Relaxed structures: ZrCrSi4C6

A uniaxial stress strained ZrCrSi4C6 along [001]. Positive strain is tensile. Indices refer to the conventional cell of the ordered crystal (Pmm2). The atoms and the rest of the lattice relaxed, so that the only stress is the imposed one.

ZrCrSi4C6 (Pmm2), spin-polarized, unstable to distortion according to a learned potential, relaxed in r2SCAN (VASP):
{"group": "Pmm2", "cell": {"a": 3.157, "b": 3.168, "c": 13.695}, "sites": [["C", "1a", 0, 0, 0.3545], ["C", "1a", 0, 0, 0.6737], ["C", "1a", 0, 0, 0.9854], ["C", "1d", 0.5, 0.5, 0.1412], ["C", "1d", 0.5, 0.5, 0.5184], ["C", "1d", 0.5, 0.5, 0.8296], ["Cr", "1b", 0, 0.5, 0.4326], ["Si", "1b", 0, 0.5, 0.0647], ["Si", "1b", 0, 0.5, 0.7513], ["Si", "1c", 0.5, 0, 0.5939], ["Si", "1c", 0.5, 0, 0.9074], ["Zr", "1c", 0.5, 0, 0.2473]]}

ZrCrSi4C6 (Pmm2), -1% uniaxial strain along [001], spin-polarized, relaxed in r2SCAN (VASP):
{"group": "Pmm2", "cell": {"a": 3.168, "b": 3.177, "c": 13.558}, "sites": [["C", "1a", 0, 0, 0.3547], ["C", "1a", 0, 0, 0.6736], ["C", "1a", 0, 0, 0.9854], ["C", "1d", 0.5, 0.5, 0.1412], ["C", "1d", 0.5, 0.5, 0.5182], ["C", "1d", 0.5, 0.5, 0.8295], ["Cr", "1b", 0, 0.5, 0.4326], ["Si", "1b", 0, 0.5, 0.0648], ["Si", "1b", 0, 0.5, 0.7513], ["Si", "1c", 0.5, 0, 0.5936], ["Si", "1c", 0.5, 0, 0.9074], ["Zr", "1c", 0.5, 0, 0.2476]]}

ZrCrSi4C6 (Pmm2), -1% uniaxial strain along [001], spin-polarized, relaxed in PBEsol (VASP):
{"group": "Pmm2", "cell": {"a": 3.132, "b": 3.163, "c": 13.525}, "sites": [["C", "1a", 0, 0, 0.3612], ["C", "1a", 0, 0, 0.6714], ["C", "1a", 0, 0, 0.9862], ["C", "1d", 0.5, 0.5, 0.1433], ["C", "1d", 0.5, 0.5, 0.5137], ["C", "1d", 0.5, 0.5, 0.8289], ["Cr", "1b", 0, 0.5, 0.4308], ["Si", "1b", 0, 0.5, 0.0663], ["Si", "1b", 0, 0.5, 0.7502], ["Si", "1c", 0.5, 0, 0.5908], ["Si", "1c", 0.5, 0, 0.9076], ["Zr", "1c", 0.5, 0, 0.2496]]}

ZrCrSi4C6 (Pmm2), -2% uniaxial strain along [001], spin-polarized, relaxed in r2SCAN (VASP):
{"group": "Pmm2", "cell": {"a": 3.178, "b": 3.187, "c": 13.421}, "sites": [["C", "1a", 0, 0, 0.355], ["C", "1a", 0, 0, 0.6735], ["C", "1a", 0, 0, 0.9854], ["C", "1d", 0.5, 0.5, 0.1412], ["C", "1d", 0.5, 0.5, 0.518], ["C", "1d", 0.5, 0.5, 0.8295], ["Cr", "1b", 0, 0.5, 0.4327], ["Si", "1b", 0, 0.5, 0.0648], ["Si", "1b", 0, 0.5, 0.7512], ["Si", "1c", 0.5, 0, 0.5934], ["Si", "1c", 0.5, 0, 0.9073], ["Zr", "1c", 0.5, 0, 0.2479]]}

ZrCrSi4C6 (Pmm2), -2% uniaxial strain along [001], spin-polarized, relaxed in PBEsol (VASP):
{"group": "Pmm2", "cell": {"a": 3.144, "b": 3.172, "c": 13.388}, "sites": [["C", "1a", 0, 0, 0.3613], ["C", "1a", 0, 0, 0.6713], ["C", "1a", 0, 0, 0.9862], ["C", "1d", 0.5, 0.5, 0.1433], ["C", "1d", 0.5, 0.5, 0.5135], ["C", "1d", 0.5, 0.5, 0.8289], ["Cr", "1b", 0, 0.5, 0.431], ["Si", "1b", 0, 0.5, 0.0664], ["Si", "1b", 0, 0.5, 0.7502], ["Si", "1c", 0.5, 0, 0.5906], ["Si", "1c", 0.5, 0, 0.9076], ["Zr", "1c", 0.5, 0, 0.2499]]}

ZrCrSi4C6 (Pmm2), -3% uniaxial strain along [001], spin-polarized, relaxed in r2SCAN (VASP):
{"group": "Pmm2", "cell": {"a": 3.189, "b": 3.197, "c": 13.284}, "sites": [["C", "1a", 0, 0, 0.3552], ["C", "1a", 0, 0, 0.6734], ["C", "1a", 0, 0, 0.9854], ["C", "1d", 0.5, 0.5, 0.1412], ["C", "1d", 0.5, 0.5, 0.5178], ["C", "1d", 0.5, 0.5, 0.8294], ["Cr", "1b", 0, 0.5, 0.4327], ["Si", "1b", 0, 0.5, 0.0649], ["Si", "1b", 0, 0.5, 0.7512], ["Si", "1c", 0.5, 0, 0.5932], ["Si", "1c", 0.5, 0, 0.9073], ["Zr", "1c", 0.5, 0, 0.2481]]}

ZrCrSi4C6 (Pmm2), -3% uniaxial strain along [001], spin-polarized, relaxed in PBEsol (VASP):
{"group": "Pmm2", "cell": {"a": 3.157, "b": 3.182, "c": 13.252}, "sites": [["C", "1a", 0, 0, 0.3615], ["C", "1a", 0, 0, 0.6713], ["C", "1a", 0, 0, 0.9861], ["C", "1d", 0.5, 0.5, 0.1432], ["C", "1d", 0.5, 0.5, 0.5133], ["C", "1d", 0.5, 0.5, 0.8288], ["Cr", "1b", 0, 0.5, 0.4311], ["Si", "1b", 0, 0.5, 0.0665], ["Si", "1b", 0, 0.5, 0.7502], ["Si", "1c", 0.5, 0, 0.5904], ["Si", "1c", 0.5, 0, 0.9076], ["Zr", "1c", 0.5, 0, 0.2501]]}

ZrCrSi4C6 (Pmm2), -3% uniaxial strain along [001], other dimensions held, spin-polarized, relaxed in r2SCAN (VASP):
{"group": "Pmm2", "cell": {"a": 3.157, "b": 3.168, "c": 13.284}, "sites": [["C", "1a", 0, 0, 0.3555], ["C", "1a", 0, 0, 0.6735], ["C", "1a", 0, 0, 0.9853], ["C", "1d", 0.5, 0.5, 0.1409], ["C", "1d", 0.5, 0.5, 0.5181], ["C", "1d", 0.5, 0.5, 0.8294], ["Cr", "1b", 0, 0.5, 0.4329], ["Si", "1b", 0, 0.5, 0.0646], ["Si", "1b", 0, 0.5, 0.7512], ["Si", "1c", 0.5, 0, 0.5935], ["Si", "1c", 0.5, 0, 0.9072], ["Zr", "1c", 0.5, 0, 0.2478]]}

ZrCrSi4C6 (Pmm2), -3% uniaxial strain along [001], other dimensions held, spin-polarized, relaxed in PBEsol (VASP):
{"group": "Pmm2", "cell": {"a": 3.121, "b": 3.153, "c": 13.252}, "sites": [["C", "1a", 0, 0, 0.3623], ["C", "1a", 0, 0, 0.6712], ["C", "1a", 0, 0, 0.9861], ["C", "1d", 0.5, 0.5, 0.1431], ["C", "1d", 0.5, 0.5, 0.5134], ["C", "1d", 0.5, 0.5, 0.8288], ["Cr", "1b", 0, 0.5, 0.4305], ["Si", "1b", 0, 0.5, 0.0663], ["Si", "1b", 0, 0.5, 0.7501], ["Si", "1c", 0.5, 0, 0.5905], ["Si", "1c", 0.5, 0, 0.9075], ["Zr", "1c", 0.5, 0, 0.25]]}
